Fe6Co4NiPt (C2/m)

Fe6Co4NiPt was derived from Fe3Co2Ni (Cmmm; itself made from CoFe by substitution) by replacing 50% of the Ni by Pt in an ordered pattern.

PBE: plane-wave DFT (our DFT code), gave the structure
PET-OMat-S: machine-learned potential, relaxed for itself
r2SCAN: meta-GGA DFT (our DFT code), at the PBE geometry
BLYP: plane-wave DFT (VASP), at the PBE geometry

Computing times, on virtual CPUs of a shared Intel Xeon (Granite Rapids) server
Method | k-points | One run
PBE (our DFT code) | 7×7×5 | 3.1 min on 6 CPUs
BLYP (VASP) | 7×7×5 | not given
r2SCAN (our DFT code) | 7×7×5 | 3.5 min on 4 CPUs
PET-OMat-S | n/a | under 1 s on 1 CPU
One run is the wall time to compute the 12-atom cell from scratch, at fixed geometry with those k-points, plus any analysis of its bands, orbitals and charges, which differs between methods.

A machine-learned potential finds that this structure, once disturbed, distorts and gains at least 5 meV per atom. The density of states is a broadened average over interpolated bands, and can be 20% or more from the value at the Fermi level itself. The spins were started parallel, and another order may lie lower.

The crystal is monoclinic (C2/m). Its primitive cell in extended XYZ format, in Å:
12
Lattice="3.9892 -0.0019 3.0622 -3.9892 0.0019 3.0622 1.9974 -5.9309 0" pbc="T T T"
Fe -0.001 -2.044 3.112
Fe 3.988 -2.046 3.012
Fe -1.995 0.001 3.062
Fe 1.995 -0.001 3.062
Fe -1.991 -3.885 3.012
Fe 1.998 -3.887 3.112
Co 0.006 -3.987 4.593
Co 0 -3.97 1.531
Co 1.998 -1.961 1.531
Co 1.991 -1.944 4.593
Pt 0 0 1.531
Ni 0 0 4.593

Property | Method and value
Formation energy (eV/atom) | PBE gives −0.024, PET-OMat-S gives −0.028
Spin moment per atom (μB) | PBE gives 2.10, r2SCAN gives 2.24, BLYP gives 2.04
Volume per atom (Å³) | PBE gives 12.07, PET-OMat-S gives 11.98
Bulk modulus (GPa) | PET-OMat-S gives 170
Density of states within 0.4 eV of E_F (states/eV per atom) | PBE gives 0.95, r2SCAN gives 0.67, BLYP gives 1.03

It has no band gap in PBE.

At 0 K, PET-OMat-S finds it unstable, with imaginary vibration at the zone centre (down to 88i cm⁻¹).